Orthorhombic Ca2Cu2Sn from first principles

Ca2Cu2Sn was modelled from Y2Cu2Sn (Cmmm) by replacing Y by Ca.

Structure relaxed by PBEsol in a DFT program. Relaxed separately: the hybrid HSE06.

Computing times, on virtual CPUs of a shared AMD EPYC server
Method | k-points | One run
PBEsol | 10×10×11 | 44 s on 1 CPU
r2SCAN | 10×10×11 | 54 s on 1 CPU
HISS | 8×8×9 | 44 s on 8 CPUs
HSE06 | 8×8×9 | 54 s on 8 CPUs
One run is the wall time to compute the 5-atom cell from scratch, at fixed geometry with those k-points, plus any analysis of its bands, orbitals and charges, which differs between methods.

PBEsol: This metal's shear constants change too much with the k-mesh or smearing to give. The plasma energy is the unscreened one, from the bands' slopes on the Fermi surface, which was sampled on a fine grid of its own, and not on the k-mesh. It is not the plasmon's energy, which is shifted by transitions between bands. Among metals that have been measured, Drude fits to optical data mostly come within 10% of such values for simple and noble metals. They are up to about 40% lower for transition metals and their compounds, and lower still for strongly correlated ones. The mean over directions is a root mean square. The product ρλ of resistivity and mean free path follows from the Fermi surface alone, which was sampled on a fine grid of its own, and not on the k-mesh. It assumes one mean free path λ for all electrons, and gives neither ρ nor λ by itself. The smaller it is, the less resistivity a thin film's or wire's surfaces add. As a guide to real films it is rough: among metals that have been measured, fits to resistivity against thickness match it for some, and are larger for most, at times tenfold. The mean over directions is a harmonic one. HSE06 tends to make a metal's bands too wide and its moments too large, so a GGA is often nearer to measurement.

The crystal is orthorhombic (Cmmm). Its primitive cell in extended XYZ format, in Å:
5
Lattice="2.1082 -6.9784 0 2.1082 6.9784 0 0 0 3.6425" pbc="T T T"
Cu 2.108 -2.817 1.821
Cu 2.108 2.817 1.821
Ca 2.108 -5.172 0
Ca 2.108 5.172 0
Sn 2.108 0 1.821

Property | Method and value
Formation energy (eV/atom) | PBEsol gives −0.324, HSE06 gives −0.318
Volume per atom (Å³) | PBEsol gives 21.44, HSE06 gives 22.92
Drude plasma energy (mean over directions), in eV | PBEsol gives 5.25
Resistivity times mean free path, ρλ (mean over directions), in 10⁻¹⁶ Ω m² | PBEsol gives 13.4

It has no band gap in PBEsol. It has none in HISS or HSE06 either.

At 0 K, the machine-learned potential PET-OMat-S finds it unstable, with imaginary vibration in a supercell of 80 atoms (down to 38i cm⁻¹).